Computed properties of W4Ir2PtAg (Pmm2)

This crystal was derived from Mo4Ir2PtAg (Pmm2; itself made from MoPt by substitution) by replacing Mo by W.

How was it computed?
r2SCAN: meta-GGA DFT (VASP), gave the structure
PBEsol: plane-wave DFT (VASP), relaxed for itself
SevenNet-0: machine-learned potential, relaxed for itself

Computing times, on virtual CPUs of a shared Intel Xeon server
Method | k-points | One run
r2SCAN (VASP) | 15×9×4 | 3.4 min on 4 CPUs
PBEsol (VASP) | 15×9×4 | 2.7 min on 2 CPUs
rSCAN (VASP) | 15×9×4 | 4.1 min on 2 CPUs
SevenNet-0 | n/a | under 1 s on 1 CPU
One run is the wall time to compute the 8-atom cell from scratch, at fixed geometry with those k-points, plus any analysis of its bands, orbitals and charges, which differs between methods.

The density of states is a broadened average over interpolated bands, and can be 20% or more from the value at the Fermi level itself.

What does the calculation predict?
Property | r2SCAN | PBEsol | SevenNet-0
Formation energy (eV/atom) | −0.015 | −0.061 | −0.130
Volume per atom (Å³) | 15.27 | 15.02 | 15.59
Density of states within 0.4 eV of E_F (states/eV per atom) | 0.51 | 0.54 | n/a

It has no band gap in r2SCAN.

What is known of its stability?
At 0 K, SevenNet-0 finds it unstable against strain.

Where are the atoms?
The crystal is orthorhombic (Pmm2). Its primitive cell in extended XYZ format, in Å:
8
Lattice="-2.7633 0 0 0 -4.4883 0 0 0 9.8497" pbc="T T T"
W 0 0 9.081
W 0 -2.244 5.723
W 0 0 4.075
W 0 -2.244 0.812
Ag -1.382 0 6.6
Ir -1.382 -2.244 8.224
Ir -1.382 0 1.616
Pt -1.382 -2.244 3.27